Crystal record: LaYPt2 (Amm2)

LaYPt2 was modelled from LaYPd2 (Amm2) by replacing Pd by Pt.

How was it computed?
Structure relaxed by r2SCAN in a DFT program. Relaxed separately: PBEsol.

Computing times, on virtual CPUs of a shared AMD EPYC server
Method | k-points | One run
r2SCAN | 9×11×11 | 94 s on 1 CPU
PBEsol | 9×11×11 | 61 s on 1 CPU
r2SCAN+SOC | 9×11×11 | 2.3 min on 2 CPUs
HSE06 | 7×9×9 | 75 s on 6 CPUs
HISS | 7×9×9 | 81 s on 6 CPUs
One run is the wall time to compute the 4-atom cell from scratch, at fixed geometry with those k-points, plus any analysis of its bands, orbitals and charges, which differs between methods.

The plasma energy is the unscreened one, from the bands' slopes on the Fermi surface, which was sampled on a fine grid of its own, and not on the k-mesh. It is not the plasmon's energy, which is shifted by transitions between bands. Among metals that have been measured, Drude fits to optical data mostly come within 10% of such values for simple and noble metals. They are up to about 40% lower for transition metals and their compounds, and lower still for strongly correlated ones. The mean over directions is a root mean square. Spin-orbit coupling can matter with Pt: in tests on metals with 5d elements, it lowered the plasma energy by 5% typically and 17% at most. The resistivity is only the part that phonons cause in a perfect, ordered crystal, by the Boltzmann equation with harmonic phonons and no thermal expansion. In tests, half of 74 compounds measured 1.1 to 2 times r2SCAN's value, or 1.2 to 2.1 times PBEsol's, in part from their defects. A quarter measured more, carbides often several times as much, and a few about a third less than was computed. Spin-orbit coupling is left out, and can matter with Pt: in tests with Ta, W, Re, Ir and Pt, leaving it out put the resistivity 4 to 36% low. The mean over directions is the inverse of the mean conductivity, and is near a polycrystal's value.

Where are the atoms?
Orthorhombic, Amm2 (No. 38), with a = 4.524 Å, b = 3.879 Å, c = 10.801 Å
Y 2b (1/2, 0, 0.2738)
Pt 2a (0, 0, 0.7286), 2b (1/2, 0, 0.5512)
La 2a (0, 0, 0.0001)

What is known of its stability?
At 0 K, r2SCAN finds no imaginary vibration in a supercell of 192 atoms.

What does the calculation predict?
Property | r2SCAN | PBEsol
Formation energy (eV/atom) | −1.303 | −1.147
Volume per atom (Å³) | 23.69 | 22.90
Resistivity from phonons at 300 K (mean over directions), in μΩ cm | 19.2 | 17.7
Drude plasma energy (mean over directions), in eV | 4.56 | 4.62

It has no band gap in r2SCAN. It has none in HSE06 or HISS either.